Relaxed structures: Mn3Co3S8

Biaxial strain was applied to Mn3Co3S8 in the (0001) plane. Positive strain is tensile. Indices refer to the conventional cell of the ordered crystal (R-3m). On the cubic axes of the simpler crystal in which Mn and Co aren't told apart, (0001) is of the type {111}. The atoms and the rest of the lattice relaxed, so that the only stress is the imposed one.

Mn3Co3S8 (R-3m), spin-polarized, relaxed in PBE (VASP):
{"group": "R-3m", "cell": {"a": 6.724, "c": 16.628}, "sites": [["Co", "3a", 0, 0, 0], ["Co", "6c", 0, 0, 0.3748], ["Mn", "9d", 0, 0.5, 0.5], ["S", "6c", 0, 0, 0.2458], ["S", "18h", 0.0171, 0.5085, 0.7492]]}

Mn3Co3S8 (R-3m), -1.2% biaxial strain in the (0001) plane, spin-polarized, relaxed in PBE (VASP):
{"group": "R-3m", "cell": {"a": 6.644, "c": 16.777}, "sites": [["Co", "3a", 0, 0, 0], ["Co", "6c", 0, 0, 0.3734], ["Mn", "9d", 0, 0.5, 0.5], ["S", "6c", 0, 0, 0.2459], ["S", "18h", 0.0169, 0.5084, 0.7492]]}

Mn3Co3S8 (R-3m), +1.2% biaxial strain in the (0001) plane, spin-polarized, relaxed in PBE (VASP):
{"group": "R-3m", "cell": {"a": 6.805, "c": 16.493}, "sites": [["Co", "3a", 0, 0, 0], ["Co", "6c", 0, 0, 0.3763], ["Mn", "9d", 0, 0.5, 0.5], ["S", "6c", 0, 0, 0.2457], ["S", "18h", 0.0174, 0.5087, 0.7493]]}

Mn3Co3S8 (R-3m), +2.4% biaxial strain in the (0001) plane, spin-polarized, relaxed in PBE (VASP):
{"group": "R-3m", "cell": {"a": 6.886, "c": 16.37}, "sites": [["Co", "3a", 0, 0, 0], ["Co", "6c", 0, 0, 0.3777], ["Mn", "9d", 0, 0.5, 0.5], ["S", "6c", 0, 0, 0.2456], ["S", "18h", 0.0177, 0.5088, 0.7494]]}

Mn3Co3S8 (R-3m), +2.4% biaxial strain in the (0001) plane, other dimensions held, spin-polarized, relaxed in PBE (VASP):
{"group": "R-3m", "cell": {"a": 6.886, "c": 16.628}, "sites": [["Co", "3a", 0, 0, 0], ["Co", "6c", 0, 0, 0.3764], ["Mn", "9d", 0, 0.5, 0.5], ["S", "6c", 0, 0, 0.2455], ["S", "18h", 0.0186, 0.5093, 0.7492]]}
